Relaxed structures: SnZnO2

In SnZnO2, every Zn atom was replaced by Mg, Cu or Cd. Each began in the structure of SnZnO2, and the atoms and the lattice relaxed within its symmetry.

SnZnO2 (P4/nmm), unstable to distortion according to a learned potential, relaxed in PBE+D3(BJ) (VASP):
{"group": "P4/nmm", "origin": 2, "cell": {"a": 3.885, "c": 7.865}, "sites": [["O", "4f", 0.25, 0.75, 0.1992], ["Sn", "2c", 0.25, 0.25, 0.3443], ["Zn", "2c", 0.25, 0.25, 0.8716]]}

SnCdO2 (P4/nmm), held on the lattice of SnZnO2, relaxed in PBE+D3(BJ) (VASP):
{"group": "P4/nmm", "origin": 2, "cell": {"a": 3.885, "c": 7.86}, "sites": [["Cd", "2c", 0.25, 0.25, 0.9186], ["O", "4f", 0.25, 0.75, 0.2143], ["Sn", "2c", 0.25, 0.25, 0.3557]]}
